Relaxed structures: LuNbO4

The amount of Sb in LuNbO4 was varied, by putting it in place of one Lu atom in cells of 48 and 24 atoms. In each cell the atoms and the lattice relaxed.

Sb substituting for Lu in LuNbO4 (C2/c), 12.5% Sb, relaxed in HSE06:
{"group": "C2", "cell": {"a": 15.563, "b": 10.892, "c": 7.576, "beta": 116.46}, "sites": [["Lu", "2b", 0, 0.3179, 0.5], ["Lu", "4c", 0.1243, 0.5578, 0.8753], ["Lu", "4c", 0.1259, 0.0599, 0.3786], ["Lu", "4c", 0.25, 0.3174, 0.2514], ["Nb", "2a", 0, 0.2938, 0], ["Nb", "2b", 0, 0.7907, 0.5], ["Nb", "4c", 0.126, 0.5799, 0.3778], ["Nb", "4c", 0.1276, 0.0859, 0.8786], ["Nb", "4c", 0.2498, 0.2912, 0.7474], ["O", "4c", 0.0074, 0.712, 0.729], ["O", "4c", 0.0075, 0.2198, 0.237], ["O", "4c", 0.0216, 0.9795, 0.8252], ["O", "4c", 0.0232, 0.475, 0.317], ["O", "4c", 0.1021, 0.8966, 0.557], ["O", "4c", 0.1029, 0.3973, 0.0576], ["O", "4c", 0.1157, 0.1545, 0.6367], ["O", "4c", 0.1287, 0.651, 0.1511], ["O", "4c", 0.133, 0.1556, 0.1145], ["O", "4c", 0.1394, 0.6535, 0.6188], ["O", "4c", 0.1474, 0.3957, 0.6951], ["O", "4c", 0.1485, 0.8997, 0.1941], ["O", "4c", 0.2264, 0.9782, 0.9321], ["O", "4c", 0.2293, 0.4762, 0.4373], ["O", "4c", 0.2361, 0.222, 0.5051], ["O", "4c", 0.2457, 0.7197, 0.0144], ["Sb", "2a", 0, 0.8409, 0]]}

Sb substituting for Lu in LuNbO4 (C2/c), 12.5% Sb, relaxed in PBEsol:
{"group": "C2", "cell": {"a": 15.526, "b": 10.809, "c": 7.548, "beta": 116.77}, "sites": [["Lu", "2b", 0, 0.3178, 0.5], ["Lu", "4c", 0.1249, 0.5574, 0.8753], ["Lu", "4c", 0.1257, 0.0594, 0.3773], ["Lu", "4c", 0.25, 0.3173, 0.2506], ["Nb", "2a", 0, 0.2938, 0], ["Nb", "2b", 0, 0.7916, 0.5], ["Nb", "4c", 0.1259, 0.5803, 0.3776], ["Nb", "4c", 0.1267, 0.0845, 0.8772], ["Nb", "4c", 0.2493, 0.2912, 0.7475], ["O", "4c", 0.0076, 0.7136, 0.7347], ["O", "4c", 0.0077, 0.2194, 0.2395], ["O", "4c", 0.021, 0.9778, 0.8185], ["O", "4c", 0.0221, 0.4742, 0.3161], ["O", "4c", 0.103, 0.8984, 0.5572], ["O", "4c", 0.1036, 0.3994, 0.0585], ["O", "4c", 0.1165, 0.1561, 0.6347], ["O", "4c", 0.1257, 0.6533, 0.1453], ["O", "4c", 0.1327, 0.1564, 0.1157], ["O", "4c", 0.1368, 0.6551, 0.6189], ["O", "4c", 0.1464, 0.3984, 0.6936], ["O", "4c", 0.1484, 0.9014, 0.1932], ["O", "4c", 0.2276, 0.9763, 0.9319], ["O", "4c", 0.2294, 0.4743, 0.4367], ["O", "4c", 0.2385, 0.2197, 0.5049], ["O", "4c", 0.2443, 0.7192, 0.0114], ["Sb", "2a", 0, 0.8302, 0]]}

Sb substituting for Lu in LuNbO4 (C2/c), 12.5% Sb, relaxed in r2SCAN:
{"group": "C2", "cell": {"a": 15.645, "b": 10.871, "c": 7.547, "beta": 116.56}, "sites": [["Lu", "2b", 0, 0.3172, 0.5], ["Lu", "4c", 0.1245, 0.5583, 0.8754], ["Lu", "4c", 0.1259, 0.0605, 0.3782], ["Lu", "4c", 0.25, 0.3168, 0.2511], ["Nb", "2a", 0, 0.296, 0], ["Nb", "2b", 0, 0.7931, 0.5], ["Nb", "4c", 0.1259, 0.5777, 0.3778], ["Nb", "4c", 0.1273, 0.0833, 0.8781], ["Nb", "4c", 0.2496, 0.2932, 0.7475], ["O", "4c", 0.0085, 0.7124, 0.7309], ["O", "4c", 0.0087, 0.22, 0.2382], ["O", "4c", 0.0206, 0.9781, 0.821], ["O", "4c", 0.0219, 0.4737, 0.3147], ["O", "4c", 0.1033, 0.8981, 0.5588], ["O", "4c", 0.104, 0.3989, 0.0598], ["O", "4c", 0.1148, 0.1548, 0.6356], ["O", "4c", 0.1274, 0.6514, 0.1496], ["O", "4c", 0.1339, 0.1556, 0.1152], ["O", "4c", 0.1398, 0.6536, 0.6194], ["O", "4c", 0.1462, 0.3974, 0.6929], ["O", "4c", 0.1476, 0.9014, 0.1918], ["O", "4c", 0.2278, 0.9768, 0.9335], ["O", "4c", 0.2303, 0.4747, 0.439], ["O", "4c", 0.2354, 0.2218, 0.5041], ["O", "4c", 0.2442, 0.7199, 0.0129], ["Sb", "2a", 0, 0.8371, 0]]}

Sb substituting for Lu in LuNbO4 (C2/c), 25% Sb, relaxed in HSE06:
24
Lattice="0.1609 -5.4616 3.8159 0.1609 5.4616 3.8159 -6.9607 0 -0.112" pbc="T T T"
O -2.393 -0.359 0.783
Nb -4.31 1.114 0.884
O -6.228 -0.359 0.985
O -4.567 -2.295 2.374
O -1.075 3.157 2.532
O -4.175 0.259 2.573
Nb -6.029 -1.108 2.735
Lu -2.484 -1.401 2.852
O -0.858 0.365 2.974
O -0.424 -2.304 3.164
O -3.893 3.166 3.21
O -6.236 2.297 4.292
O -2.746 -3.178 4.376
O -5.967 -0.407 4.496
Sb -4.149 1.705 4.7
Lu -0.669 -4.03 4.756
Nb -0.669 1.091 4.756
O -2.332 -0.407 4.904
O -5.552 -3.178 5.023
O -2.063 2.297 5.108
Lu -5.815 -1.401 6.548
O -0.48 0.365 6.537
Nb -2.269 -1.108 6.665
O -4.123 0.259 6.827

Sb substituting for Lu in LuNbO4 (C2/c), 25% Sb, relaxed in PBEsol:
24
Lattice="0.1422 -5.4204 3.7961 0.1422 5.4204 3.7961 -6.9313 0 -0.0785" pbc="T T T"
O -2.416 -0.343 0.802
Nb -4.297 1.116 0.9
O -6.177 -0.343 0.998
O -4.544 -2.287 2.422
O -1.074 3.115 2.509
O -4.154 0.278 2.621
Lu -2.484 -1.397 2.838
Nb -6.002 -1.113 2.757
Lu -5.967 4.023 2.758
O -0.865 0.347 2.947
O -0.445 -2.306 3.166
O -3.907 3.134 3.174
O -6.226 2.304 4.307
O -2.744 -3.134 4.362
O -5.927 -0.379 4.528
Lu -0.689 -4.002 4.735
Nb -0.689 1.084 4.735
Sb -4.154 1.598 4.696
O -2.381 -0.379 4.864
O -5.565 -3.134 5.03
O -2.083 2.304 5.085
O -0.512 0.347 6.524
Nb -2.307 -1.113 6.635
O -4.155 0.278 6.771

Sb substituting for Lu in LuNbO4 (C2/c), 25% Sb, relaxed in r2SCAN:
24
Lattice="0.1478 -5.4542 3.8035 0.1478 5.4542 3.8035 -6.9863 0 -0.0867" pbc="T T T"
O -2.398 -0.358 0.79
Nb -4.33 1.135 0.897
O -6.261 -0.358 1.003
O -4.576 -2.305 2.402
O -1.072 3.139 2.527
O -4.183 0.262 2.586
Nb -6.057 -1.132 2.749
Lu -2.501 -1.394 2.849
O -0.888 0.366 2.963
O -0.453 -2.315 3.157
O -3.935 3.149 3.195
O -6.262 2.313 4.309
O -2.757 -3.159 4.375
O -5.992 -0.403 4.508
Lu -0.689 -4.029 4.743
Nb -0.689 1.107 4.743
Sb -4.182 1.676 4.7
O -2.372 -0.403 4.892
O -5.606 -3.159 5.025
O -2.101 2.313 5.092
O -0.489 0.366 6.524
Lu -5.862 -1.394 6.551
Nb -2.306 -1.132 6.651
O -4.18 0.262 6.814
